Crystal record: Ba2Cd2Au4ZnHg (C222)

This crystal was built from BaMgAu2Ag (I-4m2) by replacing Mg by Cd, then replacing 50% of the Ag by Zn in an ordered pattern, then replacing Ag by Hg.

How was it computed?
The geometry is from r2SCAN (our DFT code, 500 eV cutoff) under symmetry constraints. Values from the hybrid HSE06 (our DFT code) and PBEsol (our DFT code) follow a separate relaxation.

Computing times, on virtual CPUs of a shared AMD EPYC server
Method | k-points | One run
r2SCAN (our DFT code) | 5×5×5 | 1.9 min on 1 CPU
PBEsol (our DFT code) | 5×5×5 | 98 s on 1 CPU
r2SCAN+SOC (our DFT code) | 5×5×5 | 2.1 min on 2 CPUs
OFR2 (VASP) | 5×5×5 | not given
HSE06 (our DFT code) | 5×5×5 | 70 s on 8 CPUs
HISS (our DFT code) | 5×5×5 | 66 s on 8 CPUs
One run is the wall time to compute the 10-atom cell from scratch, at fixed geometry with those k-points, plus any analysis of its bands, orbitals and charges, which differs between methods.

HSE06 tends to make a metal's bands too wide and its moments too large, so a GGA is often nearer to measurement. The density of states is a broadened average over interpolated bands, and can be 20% or more from the value at the Fermi level itself.

Where are the atoms?
data_Ba2Cd2Au4ZnHg
_symmetry_space_group_name_H-M 'C222'
_symmetry_Int_Tables_number 21
_cell_length_a 6.443
_cell_length_b 12.256
_cell_length_c 6.39
_cell_angle_alpha 90
_cell_angle_beta 90
_cell_angle_gamma 90
loop_
_atom_site_label
_atom_site_fract_x
_atom_site_fract_y
_atom_site_fract_z
Cd1 0 0.5 0.5
Cd2 0 0 0
Zn1 0 0 0.5
Hg1 0 0.5 0
Ba1 0.25 0.75 0.2421
Au1 0.23 0.1359 0.2711

What is known of its stability?
At 0 K, r2SCAN finds no imaginary vibration at the zone centre.

What does the calculation predict?
Property | Method and value
Formation energy (eV/atom) | r2SCAN gives −0.547, HSE06 gives −0.491, PBEsol gives −0.475
Volume per atom (Å³) | r2SCAN gives 25.23, HSE06 gives 25.72, PBEsol gives 24.25
Bulk modulus (GPa) | PBEsol gives 63
Density of states at E_F (states/eV per atom) | r2SCAN gives 0.46, HSE06 gives 0.43, PBEsol gives 0.47
Shear modulus (GPa) | PBEsol gives 15

It has no band gap in r2SCAN. It has none in HSE06 or HISS either. With 7×6×7 k-points in place of 5×5×5, r2SCAN gives a density of states at E_F of 0.42 states/eV per atom.